Relaxed structures: Pt4CuAl10

One point defect at a time was put into Pt4CuAl10: Al vacancy (site 1 of 3); Al vacancy (site 2 of 3); Pt vacancy (site 1 of 2). The perfect cell has 30 atoms. Its lattice was held, and the atoms relaxed.

A neutral Al vacancy (site 1 of 3) in Pt4CuAl10 (I4/mmm), 30-atom cell, relaxed in PBE (VASP):
{"group": "C222", "cell": {"a": 5.902, "b": 29.714, "c": 5.902}, "sites": [["Al", "2a", 0, 0, 0], ["Al", "2b", 0, 0.5, 0], ["Al", "2c", 0, 0.5, 0.5], ["Al", "4g", 0, 0.1006, 0], ["Al", "4g", 0, 0.2015, 0], ["Al", "4g", 0, 0.2984, 0], ["Al", "4g", 0, 0.4001, 0], ["Al", "4h", 0, 0.0996, 0.5], ["Al", "4h", 0, 0.2012, 0.5], ["Al", "4h", 0, 0.2983, 0.5], ["Al", "4h", 0, 0.3996, 0.5], ["Cu", "4k", 0.25, 0.25, 0.7502], ["Pt", "8l", 0.2472, 0.4494, 0.753], ["Pt", "8l", 0.2488, 0.3493, 0.2492]]}

A neutral Al vacancy (site 2 of 3) in Pt4CuAl10 (I4/mmm), 30-atom cell, relaxed in PBE (VASP):
29
Lattice="4.1737 4.1737 0 4.1737 -4.1737 0 -2.0868 -2.0868 -14.8569" pbc="T T T"
Cu 2.088 -6.255 -14.834
Cu 2.085 -2.092 -14.834
Al 2.087 -4.174 -13.402
Al 0 -2.087 -13.412
Al 4.174 -2.087 -13.415
Al 2.087 0 -13.37
Pt 4.137 -4.172 -11.943
Pt 4.211 -0.002 -11.943
Al 2.087 -4.174 -10.428
Al 0 -2.087 -10.429
Al 4.174 -2.087 -10.429
Pt 2.088 -2.11 -8.917
Pt 6.259 -2.064 -8.917
Al 2.087 -4.174 -7.461
Al 2.087 0 -7.465
Al 0 -2.087 -7.443
Al 4.174 -2.087 -7.439
Pt 4.165 -4.174 -5.957
Pt 4.183 0.001 -5.957
Al 4.174 -2.087 -4.436
Al 2.087 0 -4.447
Al 6.26 0 -4.433
Al 4.174 2.087 -4.432
Pt 2.085 -2.088 -2.923
Pt 2.089 2.088 -2.923
Al 4.174 -2.087 -1.431
Al 2.087 0 -1.432
Al 6.26 0 -1.424
Al 4.174 2.087 -1.41

A neutral Pt vacancy (site 1 of 2) in Pt4CuAl10 (I4/mmm), 30-atom cell, relaxed in PBE (VASP):
{"group": "Amm2", "cell": {"a": 5.902, "b": 5.902, "c": 29.714}, "sites": [["Al", "8f", 0.2505, 0.2499, 0.35], ["Al", "8f", 0.2509, 0.2498, 0.9518], ["Al", "8f", 0.2509, 0.2499, 0.5492], ["Al", "8f", 0.2536, 0.2464, 0.7485], ["Al", "8f", 0.2537, 0.2462, 0.6505], ["Cu", "2a", 0, 0, 0.0006], ["Cu", "2b", 0.5, 0, 0.5009], ["Pt", "2a", 0, 0, 0.1995], ["Pt", "2a", 0, 0, 0.4012], ["Pt", "2a", 0, 0, 0.6005], ["Pt", "2a", 0, 0, 0.7982], ["Pt", "2b", 0.5, 0, 0.1009], ["Pt", "2b", 0.5, 0, 0.2979], ["Pt", "2b", 0.5, 0, 0.9008]]}
